Crystal record: HfVTa4Nb4 (P-1)

This crystal was built from TiTa2Nb2 (C2/m) by replacing Ti by V, then replacing 50% of the V by Hf in an ordered pattern.

Method
PBEsol: plane-wave DFT, gave the structure
HSE06: hybrid DFT, relaxed for itself
PET-OMAD-S: machine-learned potential, relaxed for itself

Computing times, on virtual CPUs of a shared AMD EPYC server
Method | k-points | One run
PBEsol | 6×7×5 | 1.8 min on 1 CPU
r2SCAN | 6×7×5 | 98 s on 1 CPU
HSE06 | 6×7×5 | 1.7 min on 8 CPUs
HISS | 6×7×5 | 2 min on 8 CPUs
PET-OMAD-S | n/a | under 1 s on 1 CPU
One run is the wall time to compute the 10-atom cell from scratch, at fixed geometry with those k-points, plus any analysis of its bands, orbitals and charges, which differs between methods.

HSE06 tends to make a metal's bands too wide and its moments too large, so a GGA is often nearer to measurement. The density of states is a broadened average over interpolated bands, and can be 20% or more from the value at the Fermi level itself.

Structure
The crystal is triclinic (P-1). Its primitive cell in extended XYZ format, in Å:
10
Lattice="-0.4117 4.6206 2.7961 0.4125 4.6279 -2.8079 -6.7542 -2.3128 0.013" pbc="T T T"
Hf 0 0 0
V 0 4.624 -0.006
Nb -1.175 2.388 -1.136
Nb -1.162 6.867 -1.144
Nb -5.579 4.548 1.138
Nb -5.591 0.069 1.145
Ta -4.01 2.313 -0.606
Ta -4.325 2.305 2.192
Ta -2.743 4.623 0.607
Ta -2.428 4.631 -2.191

Stability
At 0 K, PBEsol finds no imaginary vibration at the zone centre. In PBEsol it is unstable against its elements.

Properties
Formation energy (eV/atom): PBEsol gives 0.050, HSE06 gives 0.058, PET-OMAD-S gives 0.045
Volume per atom (Å³): PBEsol gives 17.50, HSE06 gives 17.97, PET-OMAD-S gives 17.50
Bulk modulus (GPa): PBEsol gives 182, PET-OMAD-S gives 152
Density of states within 0.4 eV of E_F (states/eV per atom): PBEsol gives 1.40, HSE06 gives 1.03
Shear modulus (GPa): PBEsol gives 49, PET-OMAD-S gives 27
Debye temperature from elasticity (K): PBEsol gives 254, PET-OMAD-S gives 191

It has no band gap in PBEsol, and the states at the Fermi level are mainly Ta d and Nb d. It has none in HSE06 or HISS either.